Relaxed structures: Zr6RhAs2

One point defect at a time was put into Zr6RhAs2: Zr vacancy (14-fold site); As-on-Zr antisite (14-fold site). The perfect cell has 27 atoms. Its lattice was held, and the atoms relaxed.

Zr6RhAs2 (P31m), relaxed in r2SCAN:
{"group": "P31m", "cell": {"a": 7.59, "c": 3.604}, "sites": [["As", "2b", "1/3", "2/3", 0.5], ["Rh", "1a", 0, 0, 0.0005], ["Zr", "3c", 0, 0.2556, 0.5], ["Zr", "3c", 0, 0.5856, 0.9998]]}

Zr6RhAs2 (P31m), relaxed in PBEsol:
{"group": "P31m", "cell": {"a": 7.518, "c": 3.559}, "sites": [["As", "2b", "1/3", "2/3", 0.5], ["Rh", "1a", 0, 0, 0.0009], ["Zr", "3c", 0, 0.2572, 0.5], ["Zr", "3c", 0, 0.5853, 0.9997]]}

Zr6RhAs2 (P31m), relaxed in r2SCAN+D3(BJ):
{"group": "P31m", "cell": {"a": 7.547, "c": 3.583}, "sites": [["As", "2b", "1/3", "2/3", 0.4999], ["Rh", "1a", 0, 0, 0.9995], ["Zr", "3c", 0, 0.4145, 0.0002], ["Zr", "3c", 0, 0.7439, 0.5]]}

A neutral Zr vacancy (14-fold site) in Zr6RhAs2 (P31m), 27-atom cell, relaxed in r2SCAN:
26
Lattice="-3.795 -6.5731 3.6045 7.5899 0 3.6045 -3.795 6.5731 3.6045" pbc="T T T"
Rh -0.105 0.182 0.104
Zr -0.947 -1.661 1.798
Zr 1.912 -0.011 1.798
Rh -0.109 0.189 3.486
Zr -2.15 3.724 3.545
Zr -2.254 -3.869 3.602
Zr 1.562 -2.706 3.599
Zr -3.11 0.034 3.593
Zr 4.478 0.017 3.602
Zr 1.526 2.711 3.593
Zr -0.933 -1.665 5.343
Zr 1.908 -0.024 5.343
As -0.008 -4.391 5.421
As -3.769 -2.157 5.39
As 3.806 -2.189 5.421
As -3.801 2.165 5.407
As 3.753 2.186 5.39
As 0.026 4.374 5.407
Zr -5.683 -0.031 5.48
Zr -0.958 1.659 5.522
Zr 2.868 4.906 5.48
Rh 0.051 -0.089 7.226
Zr -3.145 -0.021 7.218
Zr 1.59 2.714 7.218
Zr 1.632 -2.826 7.269
Zr -0.96 1.663 8.903

A neutral Zr vacancy (14-fold site) in Zr6RhAs2 (P31m), 27-atom cell, relaxed in PBEsol:
26
Lattice="-3.7588 -6.5105 3.5586 7.5177 0 3.5586 -3.7588 6.5105 3.5586" pbc="T T T"
Rh -0.11 0.19 0.125
Zr -0.947 -1.66 1.776
Zr 1.911 -0.009 1.776
Rh -0.109 0.188 3.428
Zr -3.089 0.027 3.548
Zr 1.521 2.688 3.548
Zr -2.13 3.689 3.5
Zr -2.229 -3.83 3.557
Zr 1.548 -2.681 3.55
Zr 4.431 0.016 3.557
As -3.739 -2.141 5.321
Zr -0.933 -1.657 5.27
Zr 1.901 -0.02 5.27
As -3.766 2.142 5.338
As 3.724 2.167 5.321
As 0.028 4.332 5.338
As -0.005 -4.348 5.353
As 3.768 -2.169 5.353
Zr -5.622 -0.03 5.416
Zr -0.954 1.652 5.438
Zr 2.837 4.854 5.416
Rh 0.049 -0.084 7.131
Zr -3.112 -0.021 7.122
Zr 1.574 2.685 7.122
Zr 1.615 -2.796 7.178
Zr -0.956 1.655 8.8

A neutral Zr vacancy (14-fold site) in Zr6RhAs2 (P31m), 27-atom cell, relaxed in r2SCAN+D3(BJ):
26
Lattice="-3.7737 -6.5362 3.5835 7.5473 0 3.5835 -3.7737 6.5362 3.5835" pbc="T T T"
Rh -0.117 0.203 0.125
Zr -0.945 -1.657 1.786
Zr 1.907 -0.01 1.786
Rh -0.121 0.209 3.443
Zr -2.133 3.694 3.527
Zr -2.243 -3.845 3.581
Zr 1.553 -2.69 3.572
Zr -3.095 0.034 3.572
Zr 4.452 0.02 3.581
Zr 1.518 2.697 3.572
Zr -0.927 -1.656 5.305
Zr 1.898 -0.025 5.305
As -0.007 -4.365 5.388
As 3.784 -2.176 5.388
As -3.748 -2.149 5.358
As -3.782 2.149 5.377
As 3.735 2.171 5.358
As 0.029 4.35 5.377
Zr -5.651 -0.034 5.458
Zr -0.952 1.649 5.49
Zr 2.855 4.877 5.458
Zr 1.627 -2.818 7.23
Rh 0.056 -0.097 7.184
Zr -3.124 -0.023 7.175
Zr 1.582 2.694 7.175
Zr -0.956 1.656 8.851

A neutral As-on-Zr antisite (14-fold site) in Zr6RhAs2 (P31m), 27-atom cell, relaxed in r2SCAN:
27
Lattice="-3.795 -6.5731 3.6045 7.5899 0 3.6045 -3.795 6.5731 3.6045" pbc="T T T"
As -0.884 1.532 1.528
Zr -0.964 -1.673 1.797
Zr 1.931 -0.001 1.797
Zr -2.131 3.691 3.441
Zr -3.089 0.083 3.549
Rh -0.098 0.17 3.55
Zr 1.473 2.716 3.549
Zr -2.234 -3.841 3.645
Zr 4.443 0.014 3.645
Rh -3.729 6.459 3.553
Zr 1.566 -2.713 3.663
As -3.697 -1.998 5.397
Zr -0.928 -1.649 5.415
Zr -5.619 -0.009 5.401
Zr 1.892 -0.021 5.415
As -3.785 2.211 5.402
As 3.579 2.203 5.397
As -0.022 4.383 5.402
Zr 2.817 4.862 5.401
Zr 2.829 -4.9 5.454
As -0.016 -4.383 5.452
As 3.804 -2.178 5.452
Zr -0.963 1.667 5.518
Rh 0.013 -0.023 7.277
Zr -3.143 0.059 7.253
Zr 1.52 2.752 7.253
Zr 1.639 -2.839 7.351

A neutral As-on-Zr antisite (14-fold site) in Zr6RhAs2 (P31m), 27-atom cell, relaxed in PBEsol:
27
Lattice="-3.7588 -6.5105 3.5586 7.5177 0 3.5586 -3.7588 6.5105 3.5586" pbc="T T T"
As -0.892 1.544 1.592
Zr -0.965 -1.666 1.77
Zr 1.926 0.003 1.77
Zr -2.125 3.681 3.412
Zr -3.064 0.074 3.51
Rh -0.07 0.12 3.517
Zr 1.468 2.69 3.51
Rh -3.715 6.434 3.522
Zr -2.211 -3.812 3.594
Zr 1.553 -2.69 3.605
Zr 4.406 0.009 3.594
As -3.676 -2.003 5.323
Zr -0.933 -1.653 5.348
Zr -5.562 -0.003 5.332
Zr 1.898 -0.019 5.348
As -3.752 2.191 5.33
As 3.573 2.182 5.323
As -0.022 4.345 5.33
Zr 2.784 4.815 5.332
Zr 2.798 -4.846 5.37
As -0.011 -4.341 5.382
As 3.765 -2.161 5.382
Zr -0.959 1.661 5.422
Zr -3.112 0.056 7.147
Zr 1.508 2.724 7.147
Zr 1.618 -2.803 7.249
Rh 0.012 -0.021 7.168

A neutral As-on-Zr antisite (14-fold site) in Zr6RhAs2 (P31m), 27-atom cell, relaxed in r2SCAN+D3(BJ):
27
Lattice="-3.7737 -6.5362 3.5835 7.5473 0 3.5835 -3.7737 6.5362 3.5835" pbc="T T T"
As -0.887 1.536 1.527
Zr -0.961 -1.667 1.786
Zr 1.924 -0.001 1.786
Zr -2.118 3.668 3.423
Zr -3.072 0.081 3.528
Rh -0.099 0.171 3.524
Zr 1.466 2.701 3.528
Rh -3.712 6.429 3.536
Zr -2.22 -3.82 3.624
Zr 1.556 -2.696 3.64
Zr 4.418 0.012 3.624
Zr 2.811 -4.869 5.421
As -0.015 -4.359 5.42
As 3.782 -2.167 5.42
As -3.678 -1.994 5.363
Zr -0.924 -1.643 5.383
Zr -5.582 -0.009 5.372
Zr 1.885 -0.021 5.383
As -3.763 2.198 5.372
As 3.566 2.189 5.363
As -0.022 4.358 5.372
Zr 2.799 4.83 5.372
Zr -0.959 1.66 5.488
Rh 0.014 -0.025 7.237
Zr -3.124 0.056 7.21
Zr 1.514 2.734 7.21
Zr 1.627 -2.818 7.301
